Relaxed structures: La

The crystal structure of La was changed from hcp to bcc, P63/mmc or fcc. The composition was held, and the atoms and the lattice relaxed within each structure's symmetry.

La (P63/mmc), started as hcp, relaxed in WC (GPAW):
{"group": "P6_3/mmc", "cell": {"a": 3.67, "c": 5.976}, "sites": [["La", "2c", "1/3", "2/3", 0.25]]}

La (P63/mmc), started as hcp, relaxed in LDA (CP2K):
{"group": "P6_3/mmc", "cell": {"a": 3.658, "c": 6.094}, "sites": [["La", "2c", "1/3", "2/3", 0.25]]}

La (Im-3m), unstable to distortion according to a learned potential, relaxed in r2SCAN (VASP):
{"group": "Im-3m", "cell": {"a": 4.256}, "sites": [["La", "2a", 0, 0, 0]]}

La (Im-3m), unstable to distortion according to a learned potential, relaxed in LDA (CP2K):
{"group": "Im-3m", "cell": {"a": 4.126}, "sites": [["La", "2a", 0, 0, 0]]}

La (P63/mmc), started as P63/mmc, relaxed in r2SCAN (VASP):
{"group": "P6_3/mmc", "cell": {"a": 3.786, "c": 12.061}, "sites": [["La", "2a", 0, 0, 0], ["La", "2c", "1/3", "2/3", 0.25]]}

La (P63/mmc), started as P63/mmc, relaxed in LDA (CP2K):
{"group": "P6_3/mmc", "cell": {"a": 3.7, "c": 11.858}, "sites": [["La", "2a", 0, 0, 0], ["La", "2c", "1/3", "2/3", 0.25]]}

La (Fm-3m), relaxed in r2SCAN (VASP):
{"group": "Fm-3m", "cell": {"a": 5.292}, "sites": [["La", "4a", 0, 0, 0]]}

La (Fm-3m), relaxed in WC (GPAW):
{"group": "Fm-3m", "cell": {"a": 5.157}, "sites": [["La", "4a", 0, 0, 0]]}

La (Fm-3m), relaxed in LDA (CP2K):
{"group": "Fm-3m", "cell": {"a": 5.193}, "sites": [["La", "4a", 0, 0, 0]]}
